Relaxed structures: Ir5B4

Biaxial strain was applied to Ir5B4 in the (0001) plane. Positive strain is tensile. The atoms and the rest of the lattice relaxed, so that the only stress is the imposed one.

Ir5B4 (P63/mmc), +1% biaxial strain in the (0001) plane, relaxed in PBEsol (VASP):
{"group": "P6_3/mmc", "cell": {"a": 3.544, "c": 18.313}, "sites": [["B", "4f", "1/3", "2/3", 0.5781], ["B", "4f", "1/3", "2/3", 0.6939], ["Ir", "2c", "1/3", "2/3", 0.25], ["Ir", "4e", 0, 0, 0.1495], ["Ir", "4f", "1/3", "2/3", 0.048]]}

Ir5B4 (P63/mmc), +2% biaxial strain in the (0001) plane, relaxed in PBEsol (VASP):
{"group": "P6_3/mmc", "cell": {"a": 3.579, "c": 18.041}, "sites": [["B", "4f", "1/3", "2/3", 0.5773], ["B", "4f", "1/3", "2/3", 0.6934], ["Ir", "2c", "1/3", "2/3", 0.25], ["Ir", "4e", 0, 0, 0.1499], ["Ir", "4f", "1/3", "2/3", 0.0482]]}

Ir5B4 (P63/mmc), +3% biaxial strain in the (0001) plane, relaxed in PBEsol (VASP):
{"group": "P6_3/mmc", "cell": {"a": 3.614, "c": 17.787}, "sites": [["B", "4f", "1/3", "2/3", 0.577], ["B", "4f", "1/3", "2/3", 0.6931], ["Ir", "2c", "1/3", "2/3", 0.25], ["Ir", "4e", 0, 0, 0.1501], ["Ir", "4f", "1/3", "2/3", 0.0484]]}

Ir5B4 (P63/mmc), +3% biaxial strain in the (0001) plane, other dimensions held, relaxed in PBEsol (VASP):
{"group": "P6_3/mmc", "cell": {"a": 3.614, "c": 18.6}, "sites": [["B", "4f", "1/3", "2/3", 0.5755], ["B", "4f", "1/3", "2/3", 0.6933], ["Ir", "2c", "1/3", "2/3", 0.25], ["Ir", "4e", 0, 0, 0.1502], ["Ir", "4f", "1/3", "2/3", 0.0483]]}
